Relaxed structures: VMo

In VMo, a fraction x of the Mo atoms was replaced by W. Every composition used one cell of 8 atoms with 4 of these sites, and the atoms and the lattice relaxed.

VMo (Cmmm), relaxed in mBEEF (VASP):
{"group": "Cmmm", "cell": {"a": 3.053, "b": 4.428, "c": 4.206}, "sites": [["Mo", "2c", 0, 0.5, 0.5], ["V", "2a", 0, 0, 0]]}

VMo (Cmmm), relaxed in r2SCAN+SOC (our DFT code):
{"group": "Cmmm", "cell": {"a": 3.072, "b": 4.442, "c": 4.221}, "sites": [["Mo", "2c", 0, 0.5, 0.5], ["V", "2a", 0, 0, 0]]}

VMo (Cmmm), relaxed in HSE06 (our DFT code):
{"group": "Cmmm", "cell": {"a": 3.038, "b": 4.487, "c": 4.161}, "sites": [["Mo", "2c", 0, 0.5, 0.5], ["V", "2a", 0, 0, 0]]}

VMo (Cmmm), relaxed in HSEsol (our DFT code):
{"group": "Cmmm", "cell": {"a": 3.021, "b": 4.442, "c": 4.137}, "sites": [["Mo", "2c", 0, 0.5, 0.5], ["V", "2a", 0, 0, 0]]}

V4Mo3W (Fmmm), relaxed in PBEsol (our DFT code):
{"group": "Fmmm", "cell": {"a": 6.109, "b": 8.433, "c": 8.798}, "sites": [["Mo", "4b", 0, 0, 0.5], ["Mo", "8d", 0.25, 0, 0.25], ["V", "8c", 0, 0.25, 0.25], ["V", "8e", 0.25, 0.25, 0], ["W", "4a", 0, 0, 0]]}

V4Mo3W (Fmmm), relaxed in r2SCAN+SOC (our DFT code):
{"group": "Fmmm", "cell": {"a": 6.152, "b": 8.47, "c": 8.873}, "sites": [["Mo", "4b", 0, 0, 0.5], ["Mo", "8d", 0.25, 0, 0.25], ["V", "8c", 0, 0.25, 0.25], ["V", "8e", 0.25, 0.25, 0], ["W", "4a", 0, 0, 0]]}

V4Mo3W (Fmmm), relaxed in HSE06 (our DFT code):
{"group": "Fmmm", "cell": {"a": 6.088, "b": 8.355, "c": 8.972}, "sites": [["Mo", "4b", 0, 0, 0.5], ["Mo", "8d", 0.25, 0, 0.25], ["V", "8c", 0, 0.25, 0.25], ["V", "8e", 0.25, 0.25, 0], ["W", "4a", 0, 0, 0]]}

V4Mo3W (Fmmm), relaxed in HSEsol (our DFT code):
{"group": "Fmmm", "cell": {"a": 6.053, "b": 8.309, "c": 8.879}, "sites": [["Mo", "4b", 0, 0, 0.5], ["Mo", "8d", 0.25, 0, 0.25], ["V", "8c", 0, 0.25, 0.25], ["V", "8e", 0.25, 0.25, 0], ["W", "4a", 0, 0, 0]]}

V2MoW (Pmmm), relaxed in r2SCAN (our DFT code):
{"group": "Pmmm", "cell": {"a": 3.083, "b": 4.243, "c": 4.434}, "sites": [["Mo", "1g", 0, 0.5, 0.5], ["V", "1a", 0, 0, 0], ["V", "1d", 0.5, 0, 0.5], ["W", "1f", 0.5, 0.5, 0]]}

V2MoW (Pmmm), relaxed in PBEsol (our DFT code):
{"group": "Pmmm", "cell": {"a": 3.06, "b": 4.226, "c": 4.401}, "sites": [["Mo", "1g", 0, 0.5, 0.5], ["V", "1a", 0, 0, 0], ["V", "1d", 0.5, 0, 0.5], ["W", "1f", 0.5, 0.5, 0]]}

V2MoW (Pmmm), relaxed in mBEEF (VASP):
{"group": "Pmmm", "cell": {"a": 3.064, "b": 4.226, "c": 4.412}, "sites": [["Mo", "1g", 0, 0.5, 0.5], ["V", "1a", 0, 0, 0], ["V", "1d", 0.5, 0, 0.5], ["W", "1f", 0.5, 0.5, 0]]}

V2MoW (Pmmm), relaxed in r2SCAN+SOC (our DFT code):
{"group": "Pmmm", "cell": {"a": 3.079, "b": 4.249, "c": 4.432}, "sites": [["Mo", "1g", 0, 0.5, 0.5], ["V", "1a", 0, 0, 0], ["V", "1d", 0.5, 0, 0.5], ["W", "1f", 0.5, 0.5, 0]]}

V2MoW (Pmmm), relaxed in HSE06 (our DFT code):
{"group": "Pmmm", "cell": {"a": 3.051, "b": 4.191, "c": 4.486}, "sites": [["Mo", "1g", 0, 0.5, 0.5], ["V", "1a", 0, 0, 0], ["V", "1d", 0.5, 0, 0.5], ["W", "1f", 0.5, 0.5, 0]]}

V2MoW (Pmmm), relaxed in HSEsol (our DFT code):
{"group": "Pmmm", "cell": {"a": 3.033, "b": 4.167, "c": 4.441}, "sites": [["Mo", "1g", 0, 0.5, 0.5], ["V", "1a", 0, 0, 0], ["V", "1d", 0.5, 0, 0.5], ["W", "1f", 0.5, 0.5, 0]]}

V4MoW3 (Fmmm), relaxed in PBEsol (our DFT code):
{"group": "Fmmm", "cell": {"a": 6.133, "b": 8.47, "c": 8.805}, "sites": [["Mo", "4a", 0, 0, 0], ["V", "8c", 0, 0.25, 0.25], ["V", "8e", 0.25, 0.25, 0], ["W", "4b", 0, 0, 0.5], ["W", "8d", 0.25, 0, 0.25]]}

V4MoW3 (Fmmm), relaxed in r2SCAN+SOC (our DFT code):
{"group": "Fmmm", "cell": {"a": 6.165, "b": 8.52, "c": 8.865}, "sites": [["Mo", "4a", 0, 0, 0], ["V", "8c", 0, 0.25, 0.25], ["V", "8e", 0.25, 0.25, 0], ["W", "4b", 0, 0, 0.5], ["W", "8d", 0.25, 0, 0.25]]}

V4MoW3 (Fmmm), relaxed in HSE06 (our DFT code):
{"group": "Fmmm", "cell": {"a": 6.111, "b": 8.409, "c": 8.979}, "sites": [["Mo", "4a", 0, 0, 0], ["V", "8c", 0, 0.25, 0.25], ["V", "8e", 0.25, 0.25, 0], ["W", "4b", 0, 0, 0.5], ["W", "8d", 0.25, 0, 0.25]]}

V4MoW3 (Fmmm), relaxed in HSEsol (our DFT code):
{"group": "Fmmm", "cell": {"a": 6.072, "b": 8.355, "c": 8.903}, "sites": [["Mo", "4a", 0, 0, 0], ["V", "8c", 0, 0.25, 0.25], ["V", "8e", 0.25, 0.25, 0], ["W", "4b", 0, 0, 0.5], ["W", "8d", 0.25, 0, 0.25]]}

VW (Cmmm), relaxed in mBEEF (VASP):
{"group": "Cmmm", "cell": {"a": 3.066, "b": 4.403, "c": 4.243}, "sites": [["V", "2a", 0, 0, 0], ["W", "2c", 0, 0.5, 0.5]]}

VW (Cmmm), relaxed in r2SCAN+SOC (our DFT code):
{"group": "Cmmm", "cell": {"a": 3.084, "b": 4.433, "c": 4.272}, "sites": [["V", "2a", 0, 0, 0], ["W", "2c", 0, 0.5, 0.5]]}

VW (Cmmm), relaxed in HSEsol (our DFT code):
{"group": "Cmmm", "cell": {"a": 3.04, "b": 4.458, "c": 4.186}, "sites": [["V", "2a", 0, 0, 0], ["W", "2c", 0, 0.5, 0.5]]}
